Relaxed structures: W2V2S5Se3

In W2V2S5Se3, one W atom in 6 (site 2 of 2) was replaced by Al, Sb or Ta. All runs used one cell of 36 atoms, in which the atoms and the lattice relaxed.

W2V2S5Se3 (P3m1), spin-polarized, relaxed in rVV10:
{"group": "P3m1", "cell": {"a": 3.268, "c": 25.073}, "sites": [["S", "1b", "1/3", "2/3", 0.0668], ["S", "1b", "1/3", "2/3", 0.1848], ["S", "1b", "1/3", "2/3", 0.5547], ["S", "1c", "2/3", "1/3", 0.434], ["S", "1c", "2/3", "1/3", 0.9459], ["Se", "1b", "1/3", "2/3", 0.6858], ["Se", "1c", "2/3", "1/3", 0.3099], ["Se", "1c", "2/3", "1/3", 0.8148], ["V", "1b", "1/3", "2/3", 0.377], ["V", "1c", "2/3", "1/3", 0.1258], ["W", "1b", "1/3", "2/3", 0.884], ["W", "1c", "2/3", "1/3", 0.6165]]}

Al substituting for W (site 2 of 2) in W2V2S5Se3 (P3m1), 1 in 6, spin-polarized, relaxed in rVV10:
{"group": "P31m", "cell": {"a": 5.696, "c": 24.961}, "sites": [["Al", "1a", 0, 0, 0.1075], ["S", "1a", 0, 0, 0.4456], ["S", "1a", 0, 0, 0.8154], ["S", "1a", 0, 0, 0.9335], ["S", "2b", "1/3", "2/3", 0.4457], ["S", "2b", "1/3", "2/3", 0.8154], ["S", "2b", "1/3", "2/3", 0.9335], ["S", "3c", 0, 0.6575, 0.0536], ["S", "3c", 0, 0.6667, 0.5666], ["Se", "1a", 0, 0, 0.3145], ["Se", "2b", "1/3", "2/3", 0.3144], ["Se", "3c", 0, 0.6662, 0.1847], ["Se", "3c", 0, 0.6667, 0.6908], ["V", "1a", 0, 0, 0.6237], ["V", "2b", "1/3", "2/3", 0.6237], ["V", "3c", 0, 0.6666, 0.8745], ["W", "2b", "1/3", "2/3", 0.1163], ["W", "3c", 0, 0.6665, 0.3839]]}

Al substituting for W (site 2 of 2) in W2V2S5Se3 (P3m1), 1 in 6, spin-polarized, relaxed in r2SCAN+D3(BJ):
{"group": "P31m", "cell": {"a": 5.615, "c": 24.817}, "sites": [["Al", "1a", 0, 0, 0.1105], ["S", "1a", 0, 0, 0.4443], ["S", "1a", 0, 0, 0.8161], ["S", "1a", 0, 0, 0.9338], ["S", "2b", "1/3", "2/3", 0.4444], ["S", "2b", "1/3", "2/3", 0.8162], ["S", "2b", "1/3", "2/3", 0.9338], ["S", "3c", 0, 0.6583, 0.055], ["S", "3c", 0, 0.6667, 0.5662], ["Se", "1a", 0, 0, 0.3149], ["Se", "2b", "1/3", "2/3", 0.3148], ["Se", "3c", 0, 0.6642, 0.1843], ["Se", "3c", 0, "2/3", 0.6893], ["V", "1a", 0, 0, 0.6233], ["V", "2b", "1/3", "2/3", 0.6233], ["V", "3c", 0, 0.6666, 0.8751], ["W", "2b", "1/3", "2/3", 0.1166], ["W", "3c", 0, 0.6665, 0.3832]]}

Sb substituting for W (site 2 of 2) in W2V2S5Se3 (P3m1), 1 in 6, spin-polarized, relaxed in rVV10:
{"group": "P31m", "cell": {"a": 5.764, "c": 24.901}, "sites": [["S", "1a", 0, 0, 0.4457], ["S", "1a", 0, 0, 0.815], ["S", "1a", 0, 0, 0.9329], ["S", "2b", "1/3", "2/3", 0.4457], ["S", "2b", "1/3", "2/3", 0.815], ["S", "2b", "1/3", "2/3", 0.9325], ["S", "3c", 0, 0.6277, 0.0509], ["S", "3c", 0, 0.6667, 0.567], ["Sb", "1a", 0, 0, 0.1124], ["Se", "1a", 0, 0, 0.3151], ["Se", "2b", "1/3", "2/3", 0.3154], ["Se", "3c", 0, 0.6377, 0.1868], ["Se", "3c", 0, 0.6666, 0.6906], ["V", "1a", 0, 0, 0.6237], ["V", "2b", "1/3", "2/3", 0.6237], ["V", "3c", 0, 0.6669, 0.8737], ["W", "2b", "1/3", "2/3", 0.1154], ["W", "3c", 0, 0.6667, 0.3843]]}

Sb substituting for W (site 2 of 2) in W2V2S5Se3 (P3m1), 1 in 6, spin-polarized, relaxed in r2SCAN+D3(BJ):
{"group": "P31m", "cell": {"a": 5.673, "c": 24.819}, "sites": [["S", "1a", 0, 0, 0.4443], ["S", "1a", 0, 0, 0.8156], ["S", "1a", 0, 0, 0.9327], ["S", "2b", "1/3", "2/3", 0.4444], ["S", "2b", "1/3", "2/3", 0.8156], ["S", "2b", "1/3", "2/3", 0.9325], ["S", "3c", 0, 0.6345, 0.053], ["S", "3c", 0, 0.6667, 0.5666], ["Sb", "1a", 0, 0, 0.1136], ["Se", "1a", 0, 0, 0.3156], ["Se", "2b", "1/3", "2/3", 0.3158], ["Se", "3c", 0, 0.641, 0.1865], ["Se", "3c", 0, 0.6667, 0.6891], ["V", "1a", 0, 0, 0.6234], ["V", "2b", "1/3", "2/3", 0.6234], ["V", "3c", 0, 0.6669, 0.8741], ["W", "2b", "1/3", "2/3", 0.1167], ["W", "3c", 0, 0.6667, 0.3835]]}

Ta substituting for W (site 2 of 2) in W2V2S5Se3 (P3m1), 1 in 6, spin-polarized, relaxed in rVV10:
{"group": "P31m", "cell": {"a": 5.689, "c": 24.955}, "sites": [["S", "1a", 0, 0, 0.4453], ["S", "1a", 0, 0, 0.8152], ["S", "1a", 0, 0, 0.9335], ["S", "2b", "1/3", "2/3", 0.4453], ["S", "2b", "1/3", "2/3", 0.8153], ["S", "2b", "1/3", "2/3", 0.9335], ["S", "3c", 0, 0.6608, 0.0532], ["S", "3c", 0, 0.6667, 0.5664], ["Se", "1a", 0, 0, 0.314], ["Se", "2b", "1/3", "2/3", 0.314], ["Se", "3c", 0, 0.6627, 0.1853], ["Se", "3c", 0, 0.6666, 0.6906], ["Ta", "1a", 0, 0, 0.1148], ["V", "1a", 0, 0, 0.6235], ["V", "2b", "1/3", "2/3", 0.6235], ["V", "3c", 0, 0.6668, 0.8744], ["W", "2b", "1/3", "2/3", 0.1153], ["W", "3c", 0, 0.6667, 0.3834]]}

Ta substituting for W (site 2 of 2) in W2V2S5Se3 (P3m1), 1 in 6, spin-polarized, relaxed in r2SCAN+D3(BJ):
{"group": "P31m", "cell": {"a": 5.609, "c": 24.789}, "sites": [["S", "1a", 0, 0, 0.444], ["S", "1a", 0, 0, 0.8162], ["S", "1a", 0, 0, 0.9341], ["S", "2b", "1/3", "2/3", 0.444], ["S", "2b", "1/3", "2/3", 0.8163], ["S", "2b", "1/3", "2/3", 0.9341], ["S", "3c", 0, 0.6604, 0.0544], ["S", "3c", 0, 0.6667, 0.566], ["Se", "1a", 0, 0, 0.3142], ["Se", "2b", "1/3", "2/3", 0.3143], ["Se", "3c", 0, 0.6623, 0.1848], ["Se", "3c", 0, 0.6667, 0.6894], ["Ta", "1a", 0, 0, 0.1154], ["V", "1a", 0, 0, 0.6232], ["V", "2b", "1/3", "2/3", 0.6232], ["V", "3c", 0, 0.6668, 0.8752], ["W", "2b", "1/3", "2/3", 0.1159], ["W", "3c", 0, 0.6667, 0.3827]]}
